Relaxed structures: Ti2SiGe

Biaxial strain was applied to Ti2SiGe in the (100) plane. Positive strain is tensile. Indices refer to the conventional cell of the ordered crystal (Pmmm). The atoms and the rest of the lattice relaxed, so that the only stress is the imposed one.

Ti2SiGe (Pmmm), -2.4% biaxial strain in the (100) plane, relaxed in PBE:
{"group": "Pmmm", "cell": {"a": 3.7, "b": 3.751, "c": 4.34}, "sites": [["Ge", "1h", 0.5, 0.5, 0.5], ["Si", "1b", 0.5, 0, 0], ["Ti", "1c", 0, 0, 0.5], ["Ti", "1e", 0, 0.5, 0]]}

Ti2SiGe (Pmmm), -1.2% biaxial strain in the (100) plane, relaxed in PBE:
{"group": "Pmmm", "cell": {"a": 3.706, "b": 3.745, "c": 4.393}, "sites": [["Ge", "1f", 0.5, 0.5, 0], ["Si", "1g", 0, 0.5, 0.5], ["Ti", "1a", 0, 0, 0], ["Ti", "1d", 0.5, 0, 0.5]]}

Ti2SiGe (Pmmm), +1.2% biaxial strain in the (100) plane, relaxed in PBE:
{"group": "Pmmm", "cell": {"a": 3.628, "b": 3.836, "c": 4.5}, "sites": [["Ge", "1f", 0.5, 0.5, 0], ["Si", "1g", 0, 0.5, 0.5], ["Ti", "1a", 0, 0, 0], ["Ti", "1d", 0.5, 0, 0.5]]}

Ti2SiGe (Pmmm), +2.4% biaxial strain in the (100) plane, relaxed in PBE:
{"group": "Pmmm", "cell": {"a": 3.588, "b": 3.882, "c": 4.553}, "sites": [["Ge", "1f", 0.5, 0.5, 0], ["Si", "1g", 0, 0.5, 0.5], ["Ti", "1a", 0, 0, 0], ["Ti", "1d", 0.5, 0, 0.5]]}

Ti2SiGe (Pmmm), +2.4% biaxial strain in the (100) plane, other dimensions held, relaxed in PBE:
{"group": "Pmmm", "cell": {"a": 3.666, "b": 3.882, "c": 4.554}, "sites": [["Ge", "1f", 0.5, 0.5, 0], ["Si", "1g", 0, 0.5, 0.5], ["Ti", "1a", 0, 0, 0], ["Ti", "1d", 0.5, 0, 0.5]]}
